Relaxed structures: InAlCTe

Films of InAlCTe with (11-20) faces were cut to different thicknesses. Each has the bulk's composition, and bare surfaces. Indices refer to the conventional cell of the ordered crystal (R3m). The in-plane lattice was held at the bulk's, and all atoms relaxed.

The (11-20) surface of InAlCTe (R3m), 5.4 Å film, relaxed in PBEsol (GPAW):
12
Lattice="7.5556 -0.0078 0 -1.6893 5.9646 0 0 0 16.5762" pbc="T T F"
Te -0.582 3.204 5.899
In 5.753 0.684 6.353
C 2.157 5.808 6.668
Al 1.957 3.912 6.92
Te 0.228 0.065 8.288
Al 3.162 0.786 8.288
C 2.886 2.788 8.288
In 5.107 3.4 8.288
Al 1.957 3.912 9.657
C 2.157 5.808 9.908
In 5.753 0.684 10.223
Te -0.582 3.204 10.678

The (11-20) surface of InAlCTe (R3m), 7.2 Å film, relaxed in PBEsol (GPAW):
16
Lattice="7.5556 -0.0078 0 -1.6893 5.9646 0 0 0 18.3643" pbc="T T F"
Te -0.711 3.164 5.763
In 5.629 0.699 6.25
C 2.1 5.8 6.678
Al 1.995 3.935 7.063
Te 0.207 0.149 8.139
In 5.089 3.5 8.056
Al 3.251 0.795 8.302
C 2.972 2.807 8.322
C 2.128 5.79 10.043
Al 2.407 3.777 10.063
Te -0.638 3.131 10.225
In 5.933 0.517 10.308
Al 2.839 0.953 11.301
C 2.945 2.817 11.687
In 4.785 3.681 12.115
Te 0.133 0.182 12.602
